Relaxed structures: MnPt7

A uniaxial stress strained MnPt7 along [001]. Positive strain is tensile. The atoms and the rest of the lattice relaxed, so that the only stress is the imposed one.

MnPt7 (I4/mmm), +0.75% uniaxial strain along [001], spin-polarized, relaxed in PBEsol (VASP) (doubtful: the k-mesh, or the interpolation on it, may be too coarse):
{"group": "Fm-3m", "cell": {"a": 7.802}, "sites": [["Mn", "4a", 0, 0, 0], ["Pt", "4b", 0, 0, 0.5], ["Pt", "24d", 0, 0.25, 0.25]]}

MnPt7 (I4/mmm), +1.5% uniaxial strain along [001], spin-polarized, relaxed in PBEsol (VASP) (doubtful: the k-mesh, or the interpolation on it, may be too coarse):
{"group": "I4/mmm", "cell": {"a": 5.502, "c": 7.86}, "sites": [["Mn", "2a", 0, 0, 0], ["Pt", "2b", 0, 0, 0.5], ["Pt", "4c", 0, 0.5, 0], ["Pt", "8f", 0.25, 0.25, 0.25]]}

MnPt7 (I4/mmm), +2.25% uniaxial strain along [001], spin-polarized, relaxed in PBEsol (VASP) (doubtful: the k-mesh, or the interpolation on it, may be too coarse):
{"group": "I4/mmm", "cell": {"a": 5.487, "c": 7.918}, "sites": [["Mn", "2a", 0, 0, 0], ["Pt", "2b", 0, 0, 0.5], ["Pt", "4c", 0, 0.5, 0], ["Pt", "8f", 0.25, 0.25, 0.25]]}

MnPt7 (I4/mmm), +2.25% uniaxial strain along [001], other dimensions held, spin-polarized, relaxed in PBEsol (VASP) (doubtful: the k-mesh, or the interpolation on it, may be too coarse):
{"group": "I4/mmm", "cell": {"a": 5.533, "c": 7.918}, "sites": [["Mn", "2a", 0, 0, 0], ["Pt", "2b", 0, 0, 0.5], ["Pt", "4c", 0, 0.5, 0], ["Pt", "8f", 0.25, 0.25, 0.25]]}
